Ge4S5TeSe2 (Cm)

Ge4S5TeSe2 was built from Sn4S5Se3 (Cm; itself made from SnS2 by substitution) by replacing 33.3% of the Se by Te in an ordered pattern, then replacing Sn by Ge.

PBEsol: plane-wave DFT (GPAW), gave the structure
PET-MAD-S 1.6: machine-learned potential, relaxed for itself

Computing times, on virtual CPUs of a shared server
Method | k-points | One run
PBEsol (GPAW) | 5×5×5 | 4 min on 2 CPUs
PET-MAD-S 1.6 | n/a | under 1 s on 1 CPU
One run is the wall time to compute the 12-atom cell from scratch, at fixed geometry with those k-points, plus any analysis of its bands, orbitals and charges, which differs between methods.

The density of states is a broadened average over interpolated bands, and can be 20% or more from the value at the Fermi level itself. The formation energy's elemental references include the S8 molecule.

Method | Formation energy (eV/atom) | Volume per atom (Å³) | Bulk modulus (GPa) | Density of states within 0.4 eV of E_F (states/eV per atom)
PBEsol | −0.186 | 20.84 | n/a | 0.31
PET-MAD-S 1.6 | −0.175 | 21.47 | 52 | n/a

It has no band gap in PBEsol.

At 0 K, PET-MAD-S 1.6 finds no imaginary vibration at the zone centre.

Monoclinic, Cm (No. 8), with a = 11.989 Å, b = 7.292 Å, c = 6.842 Å, β = 123.2°
S 4b (0.1192, 0.266, 0.614), 2a (0.3821, 0, 0.133), 4b (0.1314, 0.265, 0.128)
Te 2a (0.3523, 0, 0.644)
Se 2a (0.8820, 0, 0.112), 2a (0.8806, 0, 0.638)
Ge 2a (0.6258, 0, 0.373), 4b (0.3750, 0.253, 0.370), 2a (0.6259, 0, 0.876)